Relaxed structures: MoS2

Shear strain was applied to MoS2 between [1-100] and [0001]. The strain is the decrease of the right angle between them, in hundredths of a radian. Only the atoms relaxed in the strained cells.

MoS2 (R3m), +1.2% shear strain between [1-100] and [0001], relaxed in HSE06+D3 (VASP):
{"group": "Cm", "cell": {"a": 5.432, "b": 3.136, "c": 6.445, "beta": 105.63}, "sites": [["Mo", "2a", 0.5, 0.5, 0], ["S", "2a", 0.0869, 0.5, 0.7508], ["S", "2a", 0.2464, 0.5, 0.2491]]}

MoS2 (R3m), +1.2% shear strain between [1-100] and [0001], relaxed in rVV10 (our DFT code):
{"group": "Cm", "cell": {"a": 5.574, "b": 3.218, "c": 6.427, "beta": 106.11}, "sites": [["Mo", "2a", 0, 0, 0], ["S", "2a", 0.0848, 0.5, 0.7449], ["S", "2a", 0.2485, 0.5, 0.255]]}

MoS2 (R3m), +1.2% shear strain between [1-100] and [0001], relaxed in r2SCAN+D3(BJ) (our DFT code):
{"group": "Cm", "cell": {"a": 5.493, "b": 3.171, "c": 6.393, "beta": 105.95}, "sites": [["Mo", "2a", 0.5, 0.5, 0], ["S", "2a", 0.0856, 0.5, 0.7474], ["S", "2a", 0.2477, 0.5, 0.2525]]}

MoS2 (R3m), +1.2% shear strain between [1-100] and [0001], relaxed in LDA (VASP):
{"group": "Cm", "cell": {"a": 5.417, "b": 3.128, "c": 6.237, "beta": 106.14}, "sites": [["Mo", "2a", 0, 0, 0], ["S", "2a", 0.0834, 0.5, 0.7407], ["S", "2a", 0.2499, 0.5, 0.2591]]}

MoS2 (R3m), +2.4% shear strain between [1-100] and [0001], relaxed in HSE06+D3 (VASP):
{"group": "Cm", "cell": {"a": 5.432, "b": 3.136, "c": 6.424, "beta": 104.99}, "sites": [["Mo", "2a", 0.5, 0.5, 0], ["S", "2a", 0.0901, 0.5, 0.7508], ["S", "2a", 0.2432, 0.5, 0.2491]]}

MoS2 (R3m), +2.4% shear strain between [1-100] and [0001], relaxed in rVV10 (our DFT code):
{"group": "Cm", "cell": {"a": 5.574, "b": 3.218, "c": 6.406, "beta": 105.48}, "sites": [["Mo", "2a", 0.5, 0.5, 0], ["S", "2a", 0.088, 0.5, 0.7449], ["S", "2a", 0.2453, 0.5, 0.255]]}

MoS2 (R3m), +2.4% shear strain between [1-100] and [0001], relaxed in r2SCAN+D3(BJ) (our DFT code):
{"group": "Cm", "cell": {"a": 5.493, "b": 3.171, "c": 6.372, "beta": 105.32}, "sites": [["Mo", "2a", 0.5, 0.5, 0], ["S", "2a", 0.0888, 0.5, 0.7474], ["S", "2a", 0.2445, 0.5, 0.2525]]}

MoS2 (R3m), +2.4% shear strain between [1-100] and [0001], relaxed in LDA (VASP):
{"group": "Cm", "cell": {"a": 5.418, "b": 3.128, "c": 6.217, "beta": 105.51}, "sites": [["Mo", "2a", 0.5, 0.5, 0], ["S", "2a", 0.0866, 0.5, 0.7407], ["S", "2a", 0.2467, 0.5, 0.2591]]}

MoS2 (R3m), +3.6% shear strain between [1-100] and [0001], relaxed in HSE06+D3 (VASP):
{"group": "Cm", "cell": {"a": 5.432, "b": 3.136, "c": 6.404, "beta": 104.35}, "sites": [["Mo", "2a", 0.5, 0.5, 0], ["S", "2a", 0.0934, 0.5, 0.7507], ["S", "2a", 0.2399, 0.5, 0.2492]]}

MoS2 (R3m), +3.6% shear strain between [1-100] and [0001], relaxed in rVV10 (our DFT code):
{"group": "Cm", "cell": {"a": 5.575, "b": 3.218, "c": 6.385, "beta": 104.85}, "sites": [["Mo", "2a", 0.5, 0.5, 0], ["S", "2a", 0.0911, 0.5, 0.7449], ["S", "2a", 0.2422, 0.5, 0.255]]}

MoS2 (R3m), +3.6% shear strain between [1-100] and [0001], relaxed in r2SCAN+D3(BJ) (our DFT code):
{"group": "Cm", "cell": {"a": 5.494, "b": 3.171, "c": 6.351, "beta": 104.68}, "sites": [["Mo", "2a", 0.5, 0.5, 0], ["S", "2a", 0.092, 0.5, 0.7473], ["S", "2a", 0.2414, 0.5, 0.2525]]}

MoS2 (R3m), +3.6% shear strain between [1-100] and [0001], relaxed in LDA (VASP):
{"group": "Cm", "cell": {"a": 5.418, "b": 3.128, "c": 6.196, "beta": 104.87}, "sites": [["Mo", "2a", 0.5, 0.5, 0], ["S", "2a", 0.0898, 0.5, 0.7407], ["S", "2a", 0.2436, 0.5, 0.2591]]}
